Relaxed structures: MgZn3O4

In MgZn3O4, every Mg atom was replaced by Ca, Cu, Cd or Sn. Each began in the structure of MgZn3O4, and the atoms and the lattice relaxed within its symmetry.

CaZn3O4 (P3m1), relaxed in PBEsol (VASP):
{"group": "P3m1", "cell": {"a": 3.346, "c": 21.589}, "sites": [["Ca", "1a", 0, 0, 0.6371], ["Ca", "1c", "2/3", "1/3", 0.4892], ["O", "1a", 0, 0, 0.0294], ["O", "1a", 0, 0, 0.2647], ["O", "1a", 0, 0, 0.532], ["O", "1a", 0, 0, 0.7942], ["O", "1c", "2/3", "1/3", 0.1471], ["O", "1c", "2/3", "1/3", 0.3836], ["O", "1c", "2/3", "1/3", 0.6776], ["O", "1c", "2/3", "1/3", 0.9118], ["Zn", "1a", 0, 0, 0.1209], ["Zn", "1a", 0, 0, 0.3559], ["Zn", "1a", 0, 0, 0.8857], ["Zn", "1c", "2/3", "1/3", 0.0033], ["Zn", "1c", "2/3", "1/3", 0.2386], ["Zn", "1c", "2/3", "1/3", 0.7681]]}

CdZn3O4 (P3m1), relaxed in PBEsol (VASP):
{"group": "P3m1", "cell": {"a": 3.3, "c": 21.799}, "sites": [["Cd", "1a", 0, 0, 0.6318], ["Cd", "1c", "2/3", "1/3", 0.4864], ["O", "1a", 0, 0, 0.0308], ["O", "1a", 0, 0, 0.267], ["O", "1a", 0, 0, 0.5322], ["O", "1a", 0, 0, 0.7945], ["O", "1c", "2/3", "1/3", 0.149], ["O", "1c", "2/3", "1/3", 0.3852], ["O", "1c", "2/3", "1/3", 0.6774], ["O", "1c", "2/3", "1/3", 0.9127], ["Zn", "1a", 0, 0, 0.1212], ["Zn", "1a", 0, 0, 0.3575], ["Zn", "1a", 0, 0, 0.8848], ["Zn", "1c", "2/3", "1/3", 0.0031], ["Zn", "1c", "2/3", "1/3", 0.2393], ["Zn", "1c", "2/3", "1/3", 0.7665]]}

SnZn3O4 (P3m1), unstable to distortion according to a learned potential, relaxed in PBEsol (VASP):
{"group": "P3m1", "cell": {"a": 3.257, "c": 22.846}, "sites": [["O", "1a", 0, 0, 0.0316], ["O", "1a", 0, 0, 0.2584], ["O", "1a", 0, 0, 0.5311], ["O", "1a", 0, 0, 0.8048], ["O", "1c", "2/3", "1/3", 0.1451], ["O", "1c", "2/3", "1/3", 0.371], ["O", "1c", "2/3", "1/3", 0.6916], ["O", "1c", "2/3", "1/3", 0.9182], ["Sn", "1a", 0, 0, 0.6371], ["Sn", "1c", "2/3", "1/3", 0.4765], ["Zn", "1a", 0, 0, 0.119], ["Zn", "1a", 0, 0, 0.3455], ["Zn", "1a", 0, 0, 0.8923], ["Zn", "1c", "2/3", "1/3", 0.0057], ["Zn", "1c", "2/3", "1/3", 0.2324], ["Zn", "1c", "2/3", "1/3", 0.779]]}

CdZn3O4 (P3m1), held on the lattice of MgZn3O4, relaxed in PBEsol (VASP):
{"group": "P3m1", "cell": {"a": 3.25, "c": 20.748}, "sites": [["Cd", "1a", 0, 0, 0.6328], ["Cd", "1c", "2/3", "1/3", 0.4854], ["O", "1a", 0, 0, 0.0294], ["O", "1a", 0, 0, 0.2646], ["O", "1a", 0, 0, 0.5313], ["O", "1a", 0, 0, 0.7944], ["O", "1c", "2/3", "1/3", 0.147], ["O", "1c", "2/3", "1/3", 0.3818], ["O", "1c", "2/3", "1/3", 0.6783], ["O", "1c", "2/3", "1/3", 0.9119], ["Zn", "1a", 0, 0, 0.1226], ["Zn", "1a", 0, 0, 0.3577], ["Zn", "1a", 0, 0, 0.8874], ["Zn", "1c", "2/3", "1/3", 0.005], ["Zn", "1c", "2/3", "1/3", 0.2401], ["Zn", "1c", "2/3", "1/3", 0.7697]]}
